Relaxed structures: FeCo2Ni

In FeCo2Ni, every Fe atom was replaced by Mn or Ag. Each began in the structure of FeCo2Ni, and the atoms and the lattice relaxed within its symmetry.

MnCo2Ni (P4mm), spin-polarized, relaxed in PBE (VASP) (doubtful):
{"group": "P4mm", "cell": {"a": 2.485, "c": 7.072}, "sites": [["Co", "1a", 0, 0, 0.4949], ["Co", "1b", 0.5, 0.5, 0.2538], ["Mn", "1a", 0, 0, 0.0029], ["Ni", "1b", 0.5, 0.5, 0.7484]]}

AgCo2Ni (P4mm), held on the lattice of FeCo2Ni, spin-polarized, relaxed in PBE (VASP):
{"group": "P4mm", "cell": {"a": 2.504, "c": 7.089}, "sites": [["Ag", "1a", 0, 0, 0.9992], ["Co", "1a", 0, 0, 0.4976], ["Co", "1b", 0.5, 0.5, 0.2788], ["Ni", "1b", 0.5, 0.5, 0.7243]]}
